Relaxed structures: PbTe

One point defect at a time was put into PbTe: Te vacancy; Te interstitial; O interstitial. The perfect cell has 32 atoms. Its lattice was held, and the atoms relaxed.

A neutral Te interstitial in PbTe (Fm-3m), 32-atom cell, relaxed in PBEsol (VASP):
33
Lattice="0 9.1107 -6.4422 -9.1107 0 -6.4422 -9.1107 0 6.4422" pbc="T T T"
Te -9.185 5.711 -8.891
Te -15.963 6.951 -6.504
Te -2.395 6.95 -6.506
Te -11.501 2.303 -6.377
Te -6.857 2.301 -6.374
Pb -13.733 4.627 -6.442
Pb -4.624 4.625 -6.442
Te -11.464 6.904 -6.436
Te -6.894 6.903 -6.435
Pb -9.178 4.373 -6.221
Pb -15.738 6.931 -3.395
Pb -2.628 6.933 -3.401
Pb -11.391 6.966 -3.311
Pb -6.969 6.962 -3.309
Te -9.18 0.079 -3.226
Te -4.622 0.066 -3.225
Te -13.642 4.63 -3.222
Te -9.182 4.617 -3.216
Te -4.714 4.627 -3.222
Pb -11.399 2.281 -3.131
Pb -6.963 2.282 -3.13
Pb -15.725 2.33 -3.032
Pb -2.632 2.323 -3.036
Pb -9.178 4.893 -0.215
Pb -13.606 0.071 -0.002
Pb -9.178 0.07 0
Pb -4.752 0.071 -0.002
Pb -0.069 0.07 0
Te -11.47 2.346 -0.012
Te -6.887 2.347 -0.011
Te -9.179 3.496 2.423
Te -9.178 0.053 3.23
Te -4.633 0.068 3.218

A neutral O interstitial in PbTe (Fm-3m), 32-atom cell, relaxed in PBEsol (VASP):
{"group": "R3m", "cell": {"a": 18.221, "c": 11.158}, "sites": [["O", "3a", 0, 0, 0.8845], ["Pb", "3a", 0, 0, 0.4995], ["Pb", "9b", 0.0921, 0.1842, 0.1739], ["Pb", "9b", 0.1533, 0.0767, 0.8331], ["Pb", "9b", 0.1676, 0.3351, 0.8303], ["Pb", "18c", 0.0846, 0.4149, 0.1656], ["Te", "3a", 0, 0, 0.0652], ["Te", "9b", 0.0849, 0.1699, 0.6644], ["Te", "9b", 0.1655, 0.0827, 0.3351], ["Te", "9b", 0.1715, 0.3431, 0.347], ["Te", "18c", 0.0008, 0.2501, 0.0009]]}
